Monoclinic Y4Pb3Si5 from first principles

This crystal was built from YSi2 (I41/amd) by replacing 37.5% of the Si by Sn in an ordered pattern, then replacing Sn by Pb.

Method
We optimised the atoms and lattice with plane-wave r2SCAN in our DFT code, keeping the symmetry. For comparison we relaxed it with the hybrid HSE06 (our DFT code), PBEsol (our DFT code) and optPBE-vdW (VASP).

Computing times, on virtual CPUs of a shared AMD EPYC server
Method | k-points | One run
r2SCAN (our DFT code) | 6×6×6 | 3.5 min on 1 CPU
r2SCAN (VASP) | 6×6×6 | not given
PBEsol (our DFT code) | 6×6×6 | 2 min on 1 CPU
optPBE-vdW (VASP) | 6×6×6 | not given
r2SCAN+SOC (our DFT code) | 6×6×6 | 2.8 min on 4 CPUs
HSE06 (our DFT code) | 6×6×6 | 2 min on 8 CPUs
One run is the wall time to compute the 12-atom cell from scratch, at fixed geometry with those k-points, plus any analysis of its bands, orbitals and charges, which differs between methods.

HSE06 tends to make a metal's bands too wide and its moments too large, so a GGA is often nearer to measurement. optPBE-vdW is a nonlocal van der Waals functional whose exchange was fitted to molecular dimers. The density of states is a broadened average over interpolated bands, and can be 20% or more from the value at the Fermi level itself.

Structure
The crystal is monoclinic (C2). Its primitive cell in extended XYZ format, in Å:
12
Lattice="4.0755 3.9912 0 4.0528 -3.9684 0 -2.0377 -1.9956 -9.0088" pbc="T T T"
Si 0 0 -0.765
Si 4.064 0.011 -1.367
Si 2.008 -4.103 -5.939
Si 2.045 0.135 -5.939
Si 2.038 1.996 -7.433
Pb 6.26 0.014 -2.991
Pb 1.869 0.008 -2.991
Pb 2.026 -1.984 -7.625
Y 4.037 -1.968 -5.046
Y 0.016 -2 -5.046
Y 4.064 0.011 -8.905
Y 2.038 1.996 -0.005

Properties
Property | Method and value
Formation energy (eV/atom) | r2SCAN gives −0.346, HSE06 gives −0.333, PBEsol gives −0.348, optPBE-vdW gives −0.268
Volume per atom (Å³) | r2SCAN gives 24.29, HSE06 gives 24.14, PBEsol gives 23.49, optPBE-vdW gives 24.90
Density of states within 0.4 eV of E_F (states/eV per atom) | r2SCAN gives 0.41, HSE06 gives 0.36, PBEsol gives 0.44, optPBE-vdW gives 0.47

It has no band gap in r2SCAN. It has none in HSE06 either. The machine-learned potential SevenNet-l3i5 has no result, as it relaxes the crystal to another structure.